Relaxed structures: K2TlCl3

In K2TlCl3, a fraction x of the Tl atoms was replaced by In. Every composition used one cell of 12 atoms with 2 of these sites, and the atoms and the lattice relaxed.

K2TlCl3 (Immm), relaxed in PBEsol (our DFT code):
{"group": "Immm", "cell": {"a": 4.432, "b": 6.268, "c": 13.339}, "sites": [["Cl", "2d", 0, 0.5, 0], ["Cl", "4j", 0, 0.5, 0.3294], ["K", "4i", 0, 0, 0.3347], ["Tl", "2a", 0, 0, 0]]}

K2TlCl3 (Immm), relaxed in r2SCAN+SOC (our DFT code):
{"group": "Immm", "cell": {"a": 4.47, "b": 6.332, "c": 13.489}, "sites": [["Cl", "2d", 0, 0.5, 0], ["Cl", "4j", 0, 0.5, 0.3282], ["K", "4i", 0, 0, 0.3349], ["Tl", "2a", 0, 0, 0]]}

K2TlCl3 (Immm), relaxed in MS0 (VASP):
{"group": "Immm", "cell": {"a": 4.495, "b": 6.355, "c": 13.524}, "sites": [["Cl", "2d", 0, 0.5, 0], ["Cl", "4j", 0, 0.5, 0.3282], ["K", "4i", 0, 0, 0.3348], ["Tl", "2a", 0, 0, 0]]}

K2TlCl3 (Immm), relaxed in N12-SX (VASP):
{"group": "Immm", "cell": {"a": 4.504, "b": 6.375, "c": 13.555}, "sites": [["Cl", "2d", 0, 0.5, 0], ["Cl", "4j", 0, 0.5, 0.3262], ["K", "4i", 0, 0, 0.3347], ["Tl", "2a", 0, 0, 0]]}

K2TlCl3 (Immm), relaxed in LDA (CP2K):
{"group": "Immm", "cell": {"a": 4.334, "b": 6.139, "c": 13.074}, "sites": [["Cl", "2d", 0, 0.5, 0], ["Cl", "4j", 0, 0.5, 0.3277], ["K", "4i", 0, 0, 0.3352], ["Tl", "2a", 0, 0, 0]]}

K4TlInCl6 (C2/m), relaxed in PBEsol (our DFT code):
{"group": "C2/m", "cell": {"a": 7.661, "b": 13.333, "c": 7.661, "beta": 109.43}, "sites": [["Cl", "4i", 0.2486, 0, 0.7513], ["Cl", "8j", 0.249, 0.17, 0.2493], ["In", "2a", 0, 0, 0], ["K", "4g", 0, 0.3348, 0], ["K", "4h", 0, 0.1653, 0.5], ["Tl", "2d", 0, 0.5, 0.5]]}

K4TlInCl6 (C2/m), relaxed in r2SCAN (our DFT code):
{"group": "C2/m", "cell": {"a": 7.743, "b": 13.5, "c": 7.743, "beta": 109.55}, "sites": [["Cl", "4i", 0.2487, 0, 0.7512], ["Cl", "8j", 0.2493, 0.1717, 0.2495], ["In", "2a", 0, 0, 0], ["K", "4g", 0, 0.3349, 0], ["K", "4h", 0, 0.1651, 0.5], ["Tl", "2d", 0, 0.5, 0.5]]}

K4TlInCl6 (C2/m), relaxed in r2SCAN+SOC (our DFT code):
{"group": "C2/m", "cell": {"a": 7.739, "b": 13.492, "c": 7.739, "beta": 109.53}, "sites": [["Cl", "4i", 0.2489, 0, 0.7511], ["Cl", "8j", 0.2495, 0.1716, 0.2496], ["In", "2a", 0, 0, 0], ["K", "4g", 0, 0.3349, 0], ["K", "4h", 0, 0.1651, 0.5], ["Tl", "2d", 0, 0.5, 0.5]]}

K4TlInCl6 (C2/m), relaxed in MS0 (VASP):
{"group": "C2/m", "cell": {"a": 7.787, "b": 13.511, "c": 7.759, "beta": 109.35}, "sites": [["Cl", "4i", 0.249, 0, 0.7511], ["Cl", "8j", 0.2496, 0.1715, 0.2497], ["In", "2a", 0, 0, 0], ["K", "4g", 0, 0.3348, 0], ["K", "4h", 0, 0.1651, 0.5], ["Tl", "2d", 0, 0.5, 0.5]]}

K4TlInCl6 (C2/m), relaxed in N12-SX (VASP):
{"group": "C2/m", "cell": {"a": 7.792, "b": 13.554, "c": 7.792, "beta": 109.45}, "sites": [["Cl", "4i", 0.2488, 0, 0.7513], ["Cl", "8j", 0.2494, 0.1734, 0.2496], ["In", "2a", 0, 0, 0], ["K", "4g", 0, 0.3347, 0], ["K", "4h", 0, 0.1653, 0.5], ["Tl", "2d", 0, 0.5, 0.5]]}

K4TlInCl6 (C2/m), relaxed in LDA (CP2K):
{"group": "C2/m", "cell": {"a": 7.498, "b": 13.067, "c": 7.498, "beta": 109.49}, "sites": [["Cl", "4i", 0.2481, 0, 0.7514], ["Cl", "8j", 0.2488, 0.1716, 0.249], ["In", "2a", 0, 0, 0], ["K", "4g", 0, 0.3354, 0], ["K", "4h", 0, 0.165, 0.5], ["Tl", "2d", 0, 0.5, 0.5]]}

K2InCl3 (Immm), relaxed in HSE06 (our DFT code):
{"group": "Immm", "cell": {"a": 4.512, "b": 6.371, "c": 13.597}, "sites": [["Cl", "2d", 0, 0.5, 0], ["Cl", "4j", 0, 0.5, 0.329], ["In", "2a", 0, 0, 0], ["K", "4i", 0, 0, 0.3345]]}

K2InCl3 (Immm), relaxed in PBEsol (our DFT code):
{"group": "Immm", "cell": {"a": 4.419, "b": 6.24, "c": 13.325}, "sites": [["Cl", "2d", 0, 0.5, 0], ["Cl", "4j", 0, 0.5, 0.3305], ["In", "2a", 0, 0, 0], ["K", "4i", 0, 0, 0.3348]]}

K2InCl3 (Immm), relaxed in r2SCAN (our DFT code):
{"group": "Immm", "cell": {"a": 4.461, "b": 6.313, "c": 13.492}, "sites": [["Cl", "2d", 0, 0.5, 0], ["Cl", "4j", 0, 0.5, 0.3287], ["In", "2a", 0, 0, 0], ["K", "4i", 0, 0, 0.335]]}

K2InCl3 (Immm), relaxed in r2SCAN+SOC (our DFT code):
{"group": "Immm", "cell": {"a": 4.46, "b": 6.311, "c": 13.493}, "sites": [["Cl", "2d", 0, 0.5, 0], ["Cl", "4j", 0, 0.5, 0.3287], ["In", "2a", 0, 0, 0], ["K", "4i", 0, 0, 0.335]]}

K2InCl3 (started in Immm), relaxed in N12-SX (VASP):
{"group": "C2/m", "cell": {"a": 7.778, "b": 13.549, "c": 4.496, "beta": 125.3}, "sites": [["Cl", "2d", 0, 0.5, 0.5], ["Cl", "4h", 0, 0.173, 0.5], ["In", "2a", 0, 0, 0], ["K", "4g", 0, 0.3347, 0]]}

K2InCl3 (Immm), relaxed in LDA (CP2K):
{"group": "Immm", "cell": {"a": 4.323, "b": 6.109, "c": 13.055}, "sites": [["Cl", "2d", 0, 0.5, 0], ["Cl", "4j", 0, 0.5, 0.329], ["In", "2a", 0, 0, 0], ["K", "4i", 0, 0, 0.3351]]}
